Computed properties of YbPbS2 (R-3m)

This crystal was derived from YbPbTe2 (R-3m; itself made from YbTe by substitution) by replacing Te by S.

Method
The geometry is from PBEsol (VASP, 450 eV cutoff) under symmetry constraints. Single-point runs followed with TPSS (VASP).

Computing times, on virtual CPUs of a shared server
Method | k-points | One run
PBEsol (VASP) | 11×11×11 | 81 s on 1 CPU
TPSS (VASP) | 11×11×11 | 4.4 min on 1 CPU
One run is the wall time to compute the 4-atom cell from scratch, at fixed geometry with those k-points, plus any analysis of its bands, orbitals and charges, which differs between methods.

A machine-learned potential finds that this structure, once disturbed, distorts and gains at least 53 meV per atom. Spin-orbit coupling is left out of the properties listed below, though the crystal holds Pb. The formation energy's elemental references include the S8 molecule. PBEsol: The 4f electrons are frozen in the core as in Yb2+, so there are no 4f levels or moments. TPSS: The 4f electrons are frozen in the core as in Yb2+, so there are no 4f levels or moments. PBEsol (VASP): With the Yb_2 pseudopotential, volumes can be far from those in all-electron runs with the same functional: YbO's is 5% smaller and YbF2's over 10% smaller, while YbS's is 4% larger.

Properties
Property | PBEsol | TPSS
Band gap (eV) | 1.49 | 1.67
Formation energy (eV/atom) | −1.430 | n/a
Volume per atom (Å³) | 23.66 | n/a

In PBEsol the gap is direct; the valence edge is mainly S p and Pb s; the conduction edge is mainly Pb p and S s. In ABINIT, PBEsol gives a formation energy of −1.308 eV/atom. The machine-learned potential PET-OMat-S has no result, as it relaxes the crystal to another structure.

Structure
The crystal is trigonal (R-3m). Its primitive cell in extended XYZ format, in Å:
4
Lattice="4.0399 0 0 -2.02 -3.4987 0 0 2.3325 -6.6946" pbc="T T T"
S 2.02 -1.166 -1.814
S 0 0 -4.88
Yb 2.02 1.166 -3.347
Pb 0 0 0